Bi2InSbTeSe5 (Cm)

This crystal was modelled from Bi2InSbTe6 (Cm; itself made from Bi2Te3 by substitution) by replacing 83.3% of the Te by Se in an ordered pattern.

How was it computed?
Structure relaxed by PBE+D3(BJ) in the program VASP. Also run on that structure: mBJ (VASP). Relaxed separately: the machine-learned potential PET-OMat-S+D3(BJ).

Computing times, on virtual CPUs of a shared server
Method | k-points | One run
PBE+D3(BJ) (VASP) | 5×3×5 | 5.3 min on 1 CPU
mBJ (VASP) | 5×3×5 | 54 min on 1 CPU
PET-OMat-S+D3(BJ) | n/a | under 1 s on 1 CPU
One run is the wall time to compute the 10-atom cell from scratch, at fixed geometry with those k-points, plus any analysis of its bands, orbitals and charges, which differs between methods.

Spin-orbit coupling is left out of the properties listed below, though the crystal holds Bi and Te.

What does the calculation predict?
Property | PBE+D3(BJ) | mBJ | PET-OMat-S+D3(BJ)
Band gap (eV) | 0.34 | 0.72 | n/a
Formation energy (eV/atom) | −0.349 | n/a | −0.352
Volume per atom (Å³) | 28.24 | n/a | 28.33
Bulk modulus (GPa) | n/a | n/a | 34

In PBE+D3(BJ) the gap is indirect; the valence edge is mainly Se p and Te p.

What is known of its stability?
At 0 K, PET-OMat-S+D3(BJ) finds no imaginary vibration in a supercell of 80 atoms. Its PBE+D3(BJ) energy of mixing from Bi2InSbTe6 and Bi2InSbSe6 in the Cm structure is +6 meV/atom.

Where are the atoms?
The crystal is monoclinic (Cm). Its primitive cell in extended XYZ format, in Å:
10
Lattice="0 4.1198 0 -0.8032 0 7.098 9.6571 -2.0599 -0.0021" pbc="T T T"
In 7.597 2.06 2.101
Sb 1.364 0 4.92
Te 5.573 2.06 4.225
Se 0.002 0 0.117
Se 2.717 2.06 6.215
Se 6.251 0 0.871
Se 9.217 0 3.456
Se 3.142 0 2.867
Bi 7.11 0 5.734
Bi 1.699 2.06 1.427